Relaxed structures: Sr8AuN4

In Sr8AuN4, every Au atom was replaced by Cu, Ag or In. Each began in the structure of Sr8AuN4, and the atoms and the lattice relaxed within its symmetry.

Sr8CuN4 (R-3m), relaxed in PBEsol (VASP):
{"group": "R-3m", "cell": {"a": 7.623, "c": 21.192}, "sites": [["Cu", "3a", 0, 0, 0], ["N", "3b", 0, 0, 0.5], ["N", "9d", 0, 0.5, 0.5], ["Sr", "6c", 0, 0, 0.2304], ["Sr", "18h", 0.0003, 0.5001, 0.7691]]}

Sr8CuN4 (R-3m), relaxed in N12 (VASP):
{"group": "R-3m", "cell": {"a": 7.645, "c": 21.296}, "sites": [["Cu", "3a", 0, 0, 0], ["N", "3b", 0, 0, 0.5], ["N", "9d", 0, 0.5, 0.5], ["Sr", "6c", 0, 0, 0.2303], ["Sr", "18h", 0.0008, 0.5004, 0.2304]]}

Sr8AgN4 (R-3m), relaxed in PBEsol (VASP):
{"group": "R-3m", "cell": {"a": 7.642, "c": 21.653}, "sites": [["Ag", "3a", 0, 0, 0], ["N", "3b", 0, 0, 0.5], ["N", "9d", 0, 0.5, 0.5], ["Sr", "6c", 0, 0, 0.2296], ["Sr", "18h", 0.0005, 0.5003, 0.2293]]}

Sr8InN4 (R-3m), relaxed in PBEsol (VASP):
{"group": "R-3m", "cell": {"a": 7.629, "c": 23.442}, "sites": [["In", "3a", 0, 0, 0], ["N", "3b", 0, 0, 0.5], ["N", "9d", 0, 0.5, 0.5], ["Sr", "6c", 0, 0, 0.2254], ["Sr", "18h", 0.0031, 0.5016, 0.7755]]}
